Relaxed structures: ZrNbGaC

In ZrNbGaC, every Nb atom was replaced by Cr, Mo, Hf or Ta. Each began in the structure of ZrNbGaC, and the atoms and the lattice relaxed within its symmetry.

ZrNbGaC (P3m1), relaxed in r2SCAN:
{"group": "P3m1", "cell": {"a": 3.215, "c": 27.836}, "sites": [["C", "1a", 0, 0, 0.1215], ["C", "1a", 0, 0, 0.3813], ["C", "1a", 0, 0, 0.6214], ["C", "1a", 0, 0, 0.8709], ["Ga", "1b", "1/3", "2/3", 0.0009], ["Ga", "1b", "1/3", "2/3", 0.5014], ["Ga", "1c", "2/3", "1/3", 0.2516], ["Ga", "1c", "2/3", "1/3", 0.7508], ["Nb", "1b", "1/3", "2/3", 0.8283], ["Nb", "1c", "2/3", "1/3", 0.0786], ["Nb", "1c", "2/3", "1/3", 0.4244], ["Nb", "1c", "2/3", "1/3", 0.5783], ["Zr", "1b", "1/3", "2/3", 0.169], ["Zr", "1b", "1/3", "2/3", 0.334], ["Zr", "1b", "1/3", "2/3", 0.6689], ["Zr", "1c", "2/3", "1/3", 0.9186]]}

ZrNbGaC (P3m1), relaxed in PBEsol:
{"group": "P3m1", "cell": {"a": 3.185, "c": 27.734}, "sites": [["C", "1a", 0, 0, 0.1215], ["C", "1a", 0, 0, 0.3813], ["C", "1a", 0, 0, 0.6215], ["C", "1a", 0, 0, 0.8711], ["Ga", "1b", "1/3", "2/3", 0.0008], ["Ga", "1b", "1/3", "2/3", 0.5014], ["Ga", "1c", "2/3", "1/3", 0.2515], ["Ga", "1c", "2/3", "1/3", 0.7507], ["Nb", "1b", "1/3", "2/3", 0.8285], ["Nb", "1c", "2/3", "1/3", 0.0787], ["Nb", "1c", "2/3", "1/3", 0.4243], ["Nb", "1c", "2/3", "1/3", 0.5785], ["Zr", "1b", "1/3", "2/3", 0.1688], ["Zr", "1b", "1/3", "2/3", 0.3342], ["Zr", "1b", "1/3", "2/3", 0.6688], ["Zr", "1c", "2/3", "1/3", 0.9185]]}

ZrNbGaC (P3m1), relaxed in r2SCAN+rVV10:
{"group": "P3m1", "cell": {"a": 3.207, "c": 27.761}, "sites": [["C", "1a", 0, 0, 0.1215], ["C", "1a", 0, 0, 0.3813], ["C", "1a", 0, 0, 0.6214], ["C", "1a", 0, 0, 0.871], ["Ga", "1b", "1/3", "2/3", 0.0009], ["Ga", "1b", "1/3", "2/3", 0.5014], ["Ga", "1c", "2/3", "1/3", 0.2516], ["Ga", "1c", "2/3", "1/3", 0.7508], ["Nb", "1b", "1/3", "2/3", 0.8282], ["Nb", "1c", "2/3", "1/3", 0.0785], ["Nb", "1c", "2/3", "1/3", 0.4246], ["Nb", "1c", "2/3", "1/3", 0.5782], ["Zr", "1b", "1/3", "2/3", 0.1692], ["Zr", "1b", "1/3", "2/3", 0.3338], ["Zr", "1b", "1/3", "2/3", 0.669], ["Zr", "1c", "2/3", "1/3", 0.9188]]}

ZrNbGaC (P3m1), relaxed in HSE06:
{"group": "P3m1", "cell": {"a": 3.195, "c": 27.907}, "sites": [["C", "1a", 0, 0, 0.1216], ["C", "1a", 0, 0, 0.3813], ["C", "1a", 0, 0, 0.6214], ["C", "1a", 0, 0, 0.8709], ["Ga", "1b", "1/3", "2/3", 0.001], ["Ga", "1b", "1/3", "2/3", 0.5014], ["Ga", "1c", "2/3", "1/3", 0.2517], ["Ga", "1c", "2/3", "1/3", 0.7508], ["Nb", "1b", "1/3", "2/3", 0.8286], ["Nb", "1c", "2/3", "1/3", 0.0789], ["Nb", "1c", "2/3", "1/3", 0.4242], ["Nb", "1c", "2/3", "1/3", 0.5787], ["Zr", "1b", "1/3", "2/3", 0.1686], ["Zr", "1b", "1/3", "2/3", 0.3346], ["Zr", "1b", "1/3", "2/3", 0.6683], ["Zr", "1c", "2/3", "1/3", 0.9181]]}

ZrCrGaC (P3m1), spin-polarized, relaxed in PBEsol:
{"group": "P3m1", "cell": {"a": 3.089, "c": 26.514}, "sites": [["C", "1a", 0, 0, 0.1126], ["C", "1a", 0, 0, 0.3939], ["C", "1a", 0, 0, 0.6134], ["C", "1a", 0, 0, 0.8629], ["Cr", "1b", "1/3", "2/3", 0.8288], ["Cr", "1c", "2/3", "1/3", 0.0782], ["Cr", "1c", "2/3", "1/3", 0.4279], ["Cr", "1c", "2/3", "1/3", 0.5797], ["Ga", "1b", "1/3", "2/3", 0.0034], ["Ga", "1b", "1/3", "2/3", 0.5038], ["Ga", "1c", "2/3", "1/3", 0.2532], ["Ga", "1c", "2/3", "1/3", 0.754], ["Zr", "1b", "1/3", "2/3", 0.165], ["Zr", "1b", "1/3", "2/3", 0.3414], ["Zr", "1b", "1/3", "2/3", 0.6662], ["Zr", "1c", "2/3", "1/3", 0.9156]]}

ZrCrGaC (P3m1), spin-polarized, relaxed in r2SCAN+rVV10:
{"group": "P3m1", "cell": {"a": 3.145, "c": 26.666}, "sites": [["C", "1a", 0, 0, 0.1134], ["C", "1a", 0, 0, 0.392], ["C", "1a", 0, 0, 0.6142], ["C", "1a", 0, 0, 0.8636], ["Cr", "1b", "1/3", "2/3", 0.8301], ["Cr", "1c", "2/3", "1/3", 0.0798], ["Cr", "1c", "2/3", "1/3", 0.4262], ["Cr", "1c", "2/3", "1/3", 0.58], ["Ga", "1b", "1/3", "2/3", 0.0031], ["Ga", "1b", "1/3", "2/3", 0.5031], ["Ga", "1c", "2/3", "1/3", 0.2528], ["Ga", "1c", "2/3", "1/3", 0.7534], ["Zr", "1b", "1/3", "2/3", 0.1656], ["Zr", "1b", "1/3", "2/3", 0.3401], ["Zr", "1b", "1/3", "2/3", 0.6664], ["Zr", "1c", "2/3", "1/3", 0.9161]]}

ZrCrGaC (P3m1), spin-polarized, relaxed in HSE06:
{"group": "P3m1", "cell": {"a": 3.166, "c": 27.029}, "sites": [["C", "1a", 0, 0, 0.1159], ["C", "1a", 0, 0, 0.3887], ["C", "1a", 0, 0, 0.6158], ["C", "1a", 0, 0, 0.8658], ["Cr", "1b", "1/3", "2/3", 0.8314], ["Cr", "1c", "2/3", "1/3", 0.0815], ["Cr", "1c", "2/3", "1/3", 0.4235], ["Cr", "1c", "2/3", "1/3", 0.5811], ["Ga", "1b", "1/3", "2/3", 0.0027], ["Ga", "1b", "1/3", "2/3", 0.5023], ["Ga", "1c", "2/3", "1/3", 0.2524], ["Ga", "1c", "2/3", "1/3", 0.7526], ["Zr", "1b", "1/3", "2/3", 0.1657], ["Zr", "1b", "1/3", "2/3", 0.3392], ["Zr", "1b", "1/3", "2/3", 0.6657], ["Zr", "1c", "2/3", "1/3", 0.9158]]}

ZrMoGaC (P3m1), relaxed in PBEsol:
{"group": "P3m1", "cell": {"a": 3.158, "c": 26.972}, "sites": [["C", "1a", 0, 0, 0.119], ["C", "1a", 0, 0, 0.3867], ["C", "1a", 0, 0, 0.6179], ["C", "1a", 0, 0, 0.8681], ["Ga", "1b", "1/3", "2/3", 0.0015], ["Ga", "1b", "1/3", "2/3", 0.5026], ["Ga", "1c", "2/3", "1/3", 0.2528], ["Ga", "1c", "2/3", "1/3", 0.7511], ["Mo", "1b", "1/3", "2/3", 0.8278], ["Mo", "1c", "2/3", "1/3", 0.0784], ["Mo", "1c", "2/3", "1/3", 0.4273], ["Mo", "1c", "2/3", "1/3", 0.5775], ["Zr", "1b", "1/3", "2/3", 0.1675], ["Zr", "1b", "1/3", "2/3", 0.3382], ["Zr", "1b", "1/3", "2/3", 0.6668], ["Zr", "1c", "2/3", "1/3", 0.917]]}

ZrMoGaC (P3m1), relaxed in r2SCAN+rVV10:
{"group": "P3m1", "cell": {"a": 3.181, "c": 26.948}, "sites": [["C", "1a", 0, 0, 0.119], ["C", "1a", 0, 0, 0.3869], ["C", "1a", 0, 0, 0.6177], ["C", "1a", 0, 0, 0.8678], ["Ga", "1b", "1/3", "2/3", 0.0016], ["Ga", "1b", "1/3", "2/3", 0.5026], ["Ga", "1c", "2/3", "1/3", 0.253], ["Ga", "1c", "2/3", "1/3", 0.7511], ["Mo", "1b", "1/3", "2/3", 0.8274], ["Mo", "1c", "2/3", "1/3", 0.0782], ["Mo", "1c", "2/3", "1/3", 0.4278], ["Mo", "1c", "2/3", "1/3", 0.577], ["Zr", "1b", "1/3", "2/3", 0.1678], ["Zr", "1b", "1/3", "2/3", 0.3382], ["Zr", "1b", "1/3", "2/3", 0.6669], ["Zr", "1c", "2/3", "1/3", 0.9171]]}

ZrMoGaC (P3m1), relaxed in HSE06:
{"group": "P3m1", "cell": {"a": 3.172, "c": 27.037}, "sites": [["C", "1a", 0, 0, 0.1191], ["C", "1a", 0, 0, 0.3873], ["C", "1a", 0, 0, 0.6174], ["C", "1a", 0, 0, 0.8678], ["Ga", "1b", "1/3", "2/3", 0.0018], ["Ga", "1b", "1/3", "2/3", 0.5026], ["Ga", "1c", "2/3", "1/3", 0.2532], ["Ga", "1c", "2/3", "1/3", 0.7511], ["Mo", "1b", "1/3", "2/3", 0.8278], ["Mo", "1c", "2/3", "1/3", 0.0788], ["Mo", "1c", "2/3", "1/3", 0.4275], ["Mo", "1c", "2/3", "1/3", 0.5773], ["Zr", "1b", "1/3", "2/3", 0.167], ["Zr", "1b", "1/3", "2/3", 0.3393], ["Zr", "1b", "1/3", "2/3", 0.6658], ["Zr", "1c", "2/3", "1/3", 0.9162]]}

ZrHfGaC (P3m1), relaxed in PBEsol:
{"group": "P3m1", "cell": {"a": 3.276, "c": 27.982}, "sites": [["C", "1a", 0, 0, 0.1236], ["C", "1a", 0, 0, 0.3773], ["C", "1a", 0, 0, 0.6236], ["C", "1a", 0, 0, 0.8736], ["Ga", "1b", "1/3", "2/3", 0.0001], ["Ga", "1b", "1/3", "2/3", 0.5004], ["Ga", "1c", "2/3", "1/3", 0.2505], ["Ga", "1c", "2/3", "1/3", 0.7501], ["Hf", "1b", "1/3", "2/3", 0.8301], ["Hf", "1c", "2/3", "1/3", 0.0802], ["Hf", "1c", "2/3", "1/3", 0.4208], ["Hf", "1c", "2/3", "1/3", 0.5801], ["Zr", "1b", "1/3", "2/3", 0.1694], ["Zr", "1b", "1/3", "2/3", 0.3316], ["Zr", "1b", "1/3", "2/3", 0.6693], ["Zr", "1c", "2/3", "1/3", 0.9193]]}

ZrHfGaC (P3m1), relaxed in r2SCAN+rVV10:
{"group": "P3m1", "cell": {"a": 3.297, "c": 27.98}, "sites": [["C", "1a", 0, 0, 0.1233], ["C", "1a", 0, 0, 0.3777], ["C", "1a", 0, 0, 0.6233], ["C", "1a", 0, 0, 0.8733], ["Ga", "1b", "1/3", "2/3", 0.0001], ["Ga", "1b", "1/3", "2/3", 0.5005], ["Ga", "1c", "2/3", "1/3", 0.2505], ["Ga", "1c", "2/3", "1/3", 0.7501], ["Hf", "1b", "1/3", "2/3", 0.8298], ["Hf", "1c", "2/3", "1/3", 0.0798], ["Hf", "1c", "2/3", "1/3", 0.4212], ["Hf", "1c", "2/3", "1/3", 0.5798], ["Zr", "1b", "1/3", "2/3", 0.1696], ["Zr", "1b", "1/3", "2/3", 0.3314], ["Zr", "1b", "1/3", "2/3", 0.6696], ["Zr", "1c", "2/3", "1/3", 0.9197]]}

ZrHfGaC (P3m1), relaxed in HSE06:
{"group": "P3m1", "cell": {"a": 3.297, "c": 28.236}, "sites": [["C", "1a", 0, 0, 0.1239], ["C", "1a", 0, 0, 0.3768], ["C", "1a", 0, 0, 0.6239], ["C", "1a", 0, 0, 0.8738], ["Ga", "1b", "1/3", "2/3", 0], ["Ga", "1b", "1/3", "2/3", 0.5003], ["Ga", "1c", "2/3", "1/3", 0.2504], ["Ga", "1c", "2/3", "1/3", 0.75], ["Hf", "1b", "1/3", "2/3", 0.8306], ["Hf", "1c", "2/3", "1/3", 0.0806], ["Hf", "1c", "2/3", "1/3", 0.4201], ["Hf", "1c", "2/3", "1/3", 0.5806], ["Zr", "1b", "1/3", "2/3", 0.1691], ["Zr", "1b", "1/3", "2/3", 0.3317], ["Zr", "1b", "1/3", "2/3", 0.6691], ["Zr", "1c", "2/3", "1/3", 0.919]]}

ZrTaGaC (P3m1), relaxed in PBEsol:
{"group": "P3m1", "cell": {"a": 3.173, "c": 27.719}, "sites": [["C", "1a", 0, 0, 0.1209], ["C", "1a", 0, 0, 0.3823], ["C", "1a", 0, 0, 0.6208], ["C", "1a", 0, 0, 0.8704], ["Ga", "1b", "1/3", "2/3", 0.0007], ["Ga", "1b", "1/3", "2/3", 0.5016], ["Ga", "1c", "2/3", "1/3", 0.2518], ["Ga", "1c", "2/3", "1/3", 0.7505], ["Ta", "1b", "1/3", "2/3", 0.8283], ["Ta", "1c", "2/3", "1/3", 0.0786], ["Ta", "1c", "2/3", "1/3", 0.4249], ["Ta", "1c", "2/3", "1/3", 0.5783], ["Zr", "1b", "1/3", "2/3", 0.169], ["Zr", "1b", "1/3", "2/3", 0.3344], ["Zr", "1b", "1/3", "2/3", 0.6689], ["Zr", "1c", "2/3", "1/3", 0.9187]]}

ZrTaGaC (P3m1), relaxed in r2SCAN+rVV10:
{"group": "P3m1", "cell": {"a": 3.191, "c": 27.728}, "sites": [["C", "1a", 0, 0, 0.1206], ["C", "1a", 0, 0, 0.3827], ["C", "1a", 0, 0, 0.6205], ["C", "1a", 0, 0, 0.8701], ["Ga", "1b", "1/3", "2/3", 0.0009], ["Ga", "1b", "1/3", "2/3", 0.5017], ["Ga", "1c", "2/3", "1/3", 0.2518], ["Ga", "1c", "2/3", "1/3", 0.7507], ["Ta", "1b", "1/3", "2/3", 0.828], ["Ta", "1c", "2/3", "1/3", 0.0783], ["Ta", "1c", "2/3", "1/3", 0.4253], ["Ta", "1c", "2/3", "1/3", 0.5779], ["Zr", "1b", "1/3", "2/3", 0.1693], ["Zr", "1b", "1/3", "2/3", 0.3343], ["Zr", "1b", "1/3", "2/3", 0.6692], ["Zr", "1c", "2/3", "1/3", 0.9189]]}

ZrTaGaC (P3m1), relaxed in HSE06:
{"group": "P3m1", "cell": {"a": 3.186, "c": 27.883}, "sites": [["C", "1a", 0, 0, 0.1211], ["C", "1a", 0, 0, 0.3821], ["C", "1a", 0, 0, 0.6209], ["C", "1a", 0, 0, 0.8703], ["Ga", "1b", "1/3", "2/3", 0.0008], ["Ga", "1b", "1/3", "2/3", 0.5016], ["Ga", "1c", "2/3", "1/3", 0.2519], ["Ga", "1c", "2/3", "1/3", 0.7505], ["Ta", "1b", "1/3", "2/3", 0.8283], ["Ta", "1c", "2/3", "1/3", 0.0788], ["Ta", "1c", "2/3", "1/3", 0.4247], ["Ta", "1c", "2/3", "1/3", 0.5785], ["Zr", "1b", "1/3", "2/3", 0.1688], ["Zr", "1b", "1/3", "2/3", 0.3347], ["Zr", "1b", "1/3", "2/3", 0.6686], ["Zr", "1c", "2/3", "1/3", 0.9183]]}

ZrHfGaC (P3m1), held on the lattice of ZrNbGaC, relaxed in r2SCAN:
{"group": "P3m1", "cell": {"a": 3.214, "c": 27.835}, "sites": [["C", "1a", 0, 0, 0.1234], ["C", "1a", 0, 0, 0.3776], ["C", "1a", 0, 0, 0.6234], ["C", "1a", 0, 0, 0.8734], ["Ga", "1b", "1/3", "2/3", 0.0002], ["Ga", "1b", "1/3", "2/3", 0.5005], ["Ga", "1c", "2/3", "1/3", 0.2505], ["Ga", "1c", "2/3", "1/3", 0.7502], ["Hf", "1b", "1/3", "2/3", 0.8293], ["Hf", "1c", "2/3", "1/3", 0.0793], ["Hf", "1c", "2/3", "1/3", 0.4217], ["Hf", "1c", "2/3", "1/3", 0.5793], ["Zr", "1b", "1/3", "2/3", 0.1702], ["Zr", "1b", "1/3", "2/3", 0.3309], ["Zr", "1b", "1/3", "2/3", 0.6701], ["Zr", "1c", "2/3", "1/3", 0.9202]]}

ZrHfGaC (P3m1), held on the lattice of ZrNbGaC, relaxed in PBEsol:
{"group": "P3m1", "cell": {"a": 3.185, "c": 27.734}, "sites": [["C", "1a", 0, 0, 0.1236], ["C", "1a", 0, 0, 0.3773], ["C", "1a", 0, 0, 0.6236], ["C", "1a", 0, 0, 0.8736], ["Ga", "1b", "1/3", "2/3", 0.0001], ["Ga", "1b", "1/3", "2/3", 0.5005], ["Ga", "1c", "2/3", "1/3", 0.2505], ["Ga", "1c", "2/3", "1/3", 0.7501], ["Hf", "1b", "1/3", "2/3", 0.8294], ["Hf", "1c", "2/3", "1/3", 0.0794], ["Hf", "1c", "2/3", "1/3", 0.4215], ["Hf", "1c", "2/3", "1/3", 0.5794], ["Zr", "1b", "1/3", "2/3", 0.1701], ["Zr", "1b", "1/3", "2/3", 0.3309], ["Zr", "1b", "1/3", "2/3", 0.67], ["Zr", "1c", "2/3", "1/3", 0.9201]]}

ZrHfGaC (P3m1), held on the lattice of ZrNbGaC, relaxed in r2SCAN+rVV10:
{"group": "P3m1", "cell": {"a": 3.207, "c": 27.76}, "sites": [["C", "1a", 0, 0, 0.1234], ["C", "1a", 0, 0, 0.3776], ["C", "1a", 0, 0, 0.6234], ["C", "1a", 0, 0, 0.8734], ["Ga", "1b", "1/3", "2/3", 0.0002], ["Ga", "1b", "1/3", "2/3", 0.5005], ["Ga", "1c", "2/3", "1/3", 0.2505], ["Ga", "1c", "2/3", "1/3", 0.7502], ["Hf", "1b", "1/3", "2/3", 0.8291], ["Hf", "1c", "2/3", "1/3", 0.0791], ["Hf", "1c", "2/3", "1/3", 0.4219], ["Hf", "1c", "2/3", "1/3", 0.5792], ["Zr", "1b", "1/3", "2/3", 0.1703], ["Zr", "1b", "1/3", "2/3", 0.3308], ["Zr", "1b", "1/3", "2/3", 0.6702], ["Zr", "1c", "2/3", "1/3", 0.9203]]}

ZrHfGaC (P3m1), held on the lattice of ZrNbGaC, relaxed in HSE06:
{"group": "P3m1", "cell": {"a": 3.195, "c": 27.909}, "sites": [["C", "1a", 0, 0, 0.1239], ["C", "1a", 0, 0, 0.3768], ["C", "1a", 0, 0, 0.6239], ["C", "1a", 0, 0, 0.8739], ["Ga", "1b", "1/3", "2/3", 0.0001], ["Ga", "1b", "1/3", "2/3", 0.5004], ["Ga", "1c", "2/3", "1/3", 0.2504], ["Ga", "1c", "2/3", "1/3", 0.75], ["Hf", "1b", "1/3", "2/3", 0.8298], ["Hf", "1c", "2/3", "1/3", 0.0798], ["Hf", "1c", "2/3", "1/3", 0.4209], ["Hf", "1c", "2/3", "1/3", 0.5798], ["Zr", "1b", "1/3", "2/3", 0.1699], ["Zr", "1b", "1/3", "2/3", 0.3309], ["Zr", "1b", "1/3", "2/3", 0.6698], ["Zr", "1c", "2/3", "1/3", 0.9198]]}
